Relaxed structures: La

Biaxial strain was applied to pure La in the (0001) plane. Positive strain is tensile. The atoms and the rest of the lattice relaxed, so that the only stress is the imposed one.

La (P63/mmc), relaxed in LDA (VASP):
{"group": "P6_3/mmc", "cell": {"a": 3.566, "c": 5.915}, "sites": [["La", "2c", "1/3", "2/3", 0.25]]}

La (P63/mmc), relaxed in PBE (Quantum ESPRESSO):
{"group": "P6_3/mmc", "cell": {"a": 3.79, "c": 6.092}, "sites": [["La", "2c", "1/3", "2/3", 0.25]]}

La (P63/mmc), +1% biaxial strain in the (0001) plane, relaxed in LDA (VASP):
{"group": "P6_3/mmc", "cell": {"a": 3.602, "c": 5.854}, "sites": [["La", "2c", "1/3", "2/3", 0.25]]}

La (P63/mmc), +1% biaxial strain in the (0001) plane, relaxed in PBE (Quantum ESPRESSO):
{"group": "P6_3/mmc", "cell": {"a": 3.828, "c": 6.05}, "sites": [["La", "2c", "1/3", "2/3", 0.25]]}

La (P63/mmc), +2% biaxial strain in the (0001) plane, relaxed in LDA (VASP):
{"group": "P6_3/mmc", "cell": {"a": 3.637, "c": 5.804}, "sites": [["La", "2c", "1/3", "2/3", 0.25]]}

La (P63/mmc), +2% biaxial strain in the (0001) plane, relaxed in PBE (Quantum ESPRESSO):
{"group": "P6_3/mmc", "cell": {"a": 3.866, "c": 6.012}, "sites": [["La", "2c", "1/3", "2/3", 0.25]]}

La (P63/mmc), +3% biaxial strain in the (0001) plane, relaxed in LDA (VASP):
{"group": "P6_3/mmc", "cell": {"a": 3.673, "c": 5.764}, "sites": [["La", "2c", "1/3", "2/3", 0.25]]}

La (P63/mmc), +3% biaxial strain in the (0001) plane, relaxed in PBE (Quantum ESPRESSO):
{"group": "P6_3/mmc", "cell": {"a": 3.904, "c": 5.978}, "sites": [["La", "2c", "1/3", "2/3", 0.25]]}

La (P63/mmc), +3% biaxial strain in the (0001) plane, other dimensions held, relaxed in LDA (VASP):
{"group": "P6_3/mmc", "cell": {"a": 3.673, "c": 5.915}, "sites": [["La", "2c", "1/3", "2/3", 0.25]]}

La (P63/mmc), +3% biaxial strain in the (0001) plane, other dimensions held, relaxed in PBE (Quantum ESPRESSO):
{"group": "P6_3/mmc", "cell": {"a": 3.904, "c": 6.092}, "sites": [["La", "2c", "1/3", "2/3", 0.25]]}
